Computed properties of CaMg2Co (Cmcm)

This crystal was modelled from CaMg2Ir (Cmcm) by replacing Ir by Co.

Structure relaxed by r2SCAN in the program VASP. Relaxed separately: PBEsol (VASP), the machine-learned potential SevenNet-l3i5 and vdW-DF2 (VASP).

Computing times, on virtual CPUs of a shared Intel Xeon server
Method | k-points | One run
r2SCAN (VASP) | 10×10×5 | not given
r2SCAN (GPAW) | 10×10×5 | 16 min on 8 CPUs
PBEsol (VASP) | 10×10×5 | not given
vdW-DF2 (VASP) | 10×10×5 | not given
SevenNet-l3i5 | n/a | under 1 s on 1 CPU
PBEsol+DMFT (w2dynamics) | 10×10×4 | not given
One run is the wall time to compute the 8-atom cell from scratch, at fixed geometry with those k-points, plus any analysis of its bands, orbitals and charges, which differs between methods. DMFT's k-points and times are for primitive cells, which can have fewer atoms, and one run covers its bands and all the iterations of its loop.

The properties listed below are for a state with no moment on Co. vdW-DF2 is the second nonlocal van der Waals functional, made for molecules. The density of states is a broadened average over interpolated bands, and can be 20% or more from the value at the Fermi level itself.

data_CaMg2Co
_symmetry_space_group_name_H-M 'Cmcm'
_symmetry_Int_Tables_number 63
_cell_length_a 4.124
_cell_length_b 10.445
_cell_length_c 7.968
_cell_angle_alpha 90
_cell_angle_beta 90
_cell_angle_gamma 90
loop_
_atom_site_label
_atom_site_fract_x
_atom_site_fract_y
_atom_site_fract_z
Mg1 0 0.6613 0.0617
Ca1 0 0.0554 0.75
Co1 0 0.2355 0.25

At 0 K, SevenNet-l3i5 finds no imaginary vibration in a supercell of 64 atoms. In r2SCAN it is unstable against its elements.

Formation energy (eV/atom): r2SCAN gives 0.179, PBEsol gives 0.092, SevenNet-l3i5 gives 0.049, vdW-DF2 gives −0.086
Volume per atom (Å³): r2SCAN gives 21.45, PBEsol gives 20.93, SevenNet-l3i5 gives 21.92, vdW-DF2 gives 22.07
Bulk modulus (GPa): SevenNet-l3i5 gives 34
Density of states at E_F (states/eV per atom): r2SCAN gives 0.66, PBEsol gives 0.67, vdW-DF2 gives 0.71

It has no band gap in r2SCAN, and the states at the Fermi level are mainly Co d. Dynamical mean-field theory (PBEsol+DMFT in w2dynamics; U = 7.3 eV and J = 0.88 eV on Co d) describes the paramagnet at 600 K. Such results depend on U and J. The paramagnet is a Fermi liquid. It has a mass enhancement of 1.6 and no large unscreened d moment.